Relaxed structures: Zn3Se2S

In Zn3Se2S, every Zn atom was replaced by Mg or Cd. Each began in the structure of Zn3Se2S, and the atoms and the lattice relaxed within its symmetry.

Zn3Se2S (Imm2), relaxed in LDA (SIESTA):
{"group": "Imm2", "cell": {"a": 3.904, "b": 11.728, "c": 5.524}, "sites": [["S", "2b", 0, 0.5, 0.2526], ["Se", "4d", 0, 0.1657, 0.2484], ["Zn", "2a", 0, 0, 0.9828], ["Zn", "4d", 0, 0.3404, 0.0089]]}

Mg3Se2S (Imm2), relaxed in LDA (SIESTA):
{"group": "Imm2", "cell": {"a": 4.121, "b": 12.365, "c": 5.814}, "sites": [["Mg", "2a", 0, 0, 0.9841], ["Mg", "4d", 0, 0.3391, 0.008], ["S", "2b", 0, 0.5, 0.2523], ["Se", "4d", 0, 0.1655, 0.2488]]}

Cd3Se2S (Imm2), relaxed in LDA (SIESTA):
{"group": "Imm2", "cell": {"a": 4.204, "b": 12.621, "c": 5.943}, "sites": [["Cd", "2a", 0, 0, 0.0149], ["Cd", "4d", 0, 0.3392, 0.9923], ["S", "2b", 0, 0.5, 0.7471], ["Se", "4d", 0, 0.1658, 0.7517]]}
